Relaxed structures: ZrGaAl2

In ZrGaAl2, every Zr atom was replaced by Ti, Hf or Ta. Each began in the structure of ZrGaAl2, and the atoms and the lattice relaxed within its symmetry.

ZrGaAl2 (I4/mmm), relaxed in r2SCAN-L (VASP):
{"group": "I4/mmm", "cell": {"a": 3.905, "c": 9.111}, "sites": [["Al", "4d", 0, 0.5, 0.25], ["Ga", "2b", 0, 0, 0.5], ["Zr", "2a", 0, 0, 0]]}

ZrGaAl2 (I4/mmm), relaxed in SCAN (VASP):
{"group": "I4/mmm", "cell": {"a": 3.898, "c": 9.126}, "sites": [["Al", "4d", 0, 0.5, 0.25], ["Ga", "2b", 0, 0, 0.5], ["Zr", "2a", 0, 0, 0]]}

ZrGaAl2 (I4/mmm), relaxed in optB88-vdW (CP2K):
{"group": "I4/mmm", "cell": {"a": 3.941, "c": 9.24}, "sites": [["Al", "4d", 0, 0.5, 0.25], ["Ga", "2b", 0, 0, 0.5], ["Zr", "2a", 0, 0, 0]]}

TiGaAl2 (I4/mmm), relaxed in PBEsol (our DFT code):
{"group": "I4/mmm", "cell": {"a": 3.782, "c": 8.663}, "sites": [["Al", "4d", 0, 0.5, 0.25], ["Ga", "2b", 0, 0, 0.5], ["Ti", "2a", 0, 0, 0]]}

TiGaAl2 (I4/mmm), relaxed in LDA (Quantum ESPRESSO):
{"group": "I4/mmm", "cell": {"a": 3.74, "c": 8.584}, "sites": [["Al", "4d", 0, 0.5, 0.25], ["Ga", "2b", 0, 0, 0.5], ["Ti", "2a", 0, 0, 0]]}

TiGaAl2 (I4/mmm), relaxed in r2SCAN-L (VASP):
{"group": "I4/mmm", "cell": {"a": 3.785, "c": 8.662}, "sites": [["Al", "4d", 0, 0.5, 0.25], ["Ga", "2b", 0, 0, 0.5], ["Ti", "2a", 0, 0, 0]]}

TiGaAl2 (I4/mmm), relaxed in SCAN (VASP):
{"group": "I4/mmm", "cell": {"a": 3.784, "c": 8.7}, "sites": [["Al", "4d", 0, 0.5, 0.25], ["Ga", "2b", 0, 0, 0.5], ["Ti", "2a", 0, 0, 0]]}

TiGaAl2 (I4/mmm), relaxed in HSE06 (our DFT code):
{"group": "I4/mmm", "cell": {"a": 3.789, "c": 8.725}, "sites": [["Al", "4d", 0, 0.5, 0.25], ["Ga", "2b", 0, 0, 0.5], ["Ti", "2a", 0, 0, 0]]}

TiGaAl2 (I4/mmm), relaxed in optB88-vdW (CP2K):
{"group": "I4/mmm", "cell": {"a": 3.821, "c": 8.807}, "sites": [["Al", "4d", 0, 0.5, 0.25], ["Ga", "2b", 0, 0, 0.5], ["Ti", "2a", 0, 0, 0]]}

HfGaAl2 (I4/mmm), relaxed in LDA (Quantum ESPRESSO):
{"group": "I4/mmm", "cell": {"a": 3.826, "c": 8.907}, "sites": [["Al", "4d", 0, 0.5, 0.25], ["Ga", "2b", 0, 0, 0.5], ["Hf", "2a", 0, 0, 0]]}

HfGaAl2 (I4/mmm), relaxed in r2SCAN-L (VASP):
{"group": "I4/mmm", "cell": {"a": 3.88, "c": 8.997}, "sites": [["Al", "4d", 0, 0.5, 0.25], ["Ga", "2b", 0, 0, 0.5], ["Hf", "2a", 0, 0, 0]]}

HfGaAl2 (I4/mmm), relaxed in SCAN (VASP):
{"group": "I4/mmm", "cell": {"a": 3.863, "c": 9.009}, "sites": [["Al", "4d", 0, 0.5, 0.25], ["Ga", "2b", 0, 0, 0.5], ["Hf", "2a", 0, 0, 0]]}

HfGaAl2 (I4/mmm), relaxed in optB88-vdW (CP2K):
{"group": "I4/mmm", "cell": {"a": 3.916, "c": 9.127}, "sites": [["Al", "4d", 0, 0.5, 0.25], ["Ga", "2b", 0, 0, 0.5], ["Hf", "2a", 0, 0, 0]]}

TaGaAl2 (I4/mmm), relaxed in PBEsol (our DFT code):
{"group": "I4/mmm", "cell": {"a": 3.804, "c": 8.585}, "sites": [["Al", "4d", 0, 0.5, 0.25], ["Ga", "2b", 0, 0, 0.5], ["Ta", "2a", 0, 0, 0]]}

TaGaAl2 (I4/mmm), relaxed in LDA (Quantum ESPRESSO):
{"group": "I4/mmm", "cell": {"a": 3.764, "c": 8.511}, "sites": [["Al", "4d", 0, 0.5, 0.25], ["Ga", "2b", 0, 0, 0.5], ["Ta", "2a", 0, 0, 0]]}

TaGaAl2 (I4/mmm), relaxed in r2SCAN-L (VASP):
{"group": "I4/mmm", "cell": {"a": 3.813, "c": 8.586}, "sites": [["Al", "4d", 0, 0.5, 0.25], ["Ga", "2b", 0, 0, 0.5], ["Ta", "2a", 0, 0, 0]]}

TaGaAl2 (I4/mmm), relaxed in SCAN (VASP):
{"group": "I4/mmm", "cell": {"a": 3.8, "c": 8.561}, "sites": [["Al", "4d", 0, 0.5, 0.25], ["Ga", "2b", 0, 0, 0.5], ["Ta", "2a", 0, 0, 0]]}

TaGaAl2 (I4/mmm), relaxed in HSE06 (our DFT code):
{"group": "I4/mmm", "cell": {"a": 3.819, "c": 8.606}, "sites": [["Al", "4d", 0, 0.5, 0.25], ["Ga", "2b", 0, 0, 0.5], ["Ta", "2a", 0, 0, 0]]}

TaGaAl2 (I4/mmm), relaxed in optB88-vdW (CP2K):
{"group": "I4/mmm", "cell": {"a": 3.847, "c": 8.686}, "sites": [["Al", "4d", 0, 0.5, 0.25], ["Ga", "2b", 0, 0, 0.5], ["Ta", "2a", 0, 0, 0]]}

TiGaAl2 (I4/mmm), held on the lattice of ZrGaAl2, relaxed in r2SCAN (our DFT code):
{"group": "I4/mmm", "cell": {"a": 3.912, "c": 9.126}, "sites": [["Al", "4d", 0, 0.5, 0.25], ["Ga", "2b", 0, 0, 0.5], ["Ti", "2a", 0, 0, 0]]}

TiGaAl2 (I4/mmm), held on the lattice of ZrGaAl2, relaxed in PBEsol (our DFT code):
{"group": "I4/mmm", "cell": {"a": 3.894, "c": 9.08}, "sites": [["Al", "4d", 0, 0.5, 0.25], ["Ga", "2b", 0, 0, 0.5], ["Ti", "2a", 0, 0, 0]]}

TiGaAl2 (I4/mmm), held on the lattice of ZrGaAl2, relaxed in LDA (Quantum ESPRESSO):
{"group": "I4/mmm", "cell": {"a": 3.857, "c": 9.014}, "sites": [["Al", "4d", 0, 0.5, 0.25], ["Ga", "2b", 0, 0, 0.5], ["Ti", "2a", 0, 0, 0]]}

TiGaAl2 (I4/mmm), held on the lattice of ZrGaAl2, relaxed in r2SCAN-L (VASP):
{"group": "I4/mmm", "cell": {"a": 3.905, "c": 9.112}, "sites": [["Al", "4d", 0, 0.5, 0.25], ["Ga", "2b", 0, 0, 0.5], ["Ti", "2a", 0, 0, 0]]}

TiGaAl2 (I4/mmm), held on the lattice of ZrGaAl2, relaxed in SCAN (VASP):
{"group": "I4/mmm", "cell": {"a": 3.898, "c": 9.127}, "sites": [["Al", "4d", 0, 0.5, 0.25], ["Ga", "2b", 0, 0, 0.5], ["Ti", "2a", 0, 0, 0]]}

TiGaAl2 (I4/mmm), held on the lattice of ZrGaAl2, relaxed in HSE06 (our DFT code):
{"group": "I4/mmm", "cell": {"a": 3.912, "c": 9.143}, "sites": [["Al", "4d", 0, 0.5, 0.25], ["Ga", "2b", 0, 0, 0.5], ["Ti", "2a", 0, 0, 0]]}

TiGaAl2 (I4/mmm), held on the lattice of ZrGaAl2, relaxed in optB88-vdW (CP2K):
{"group": "I4/mmm", "cell": {"a": 3.941, "c": 9.241}, "sites": [["Al", "4d", 0, 0.5, 0.25], ["Ga", "2b", 0, 0, 0.5], ["Ti", "2a", 0, 0, 0]]}
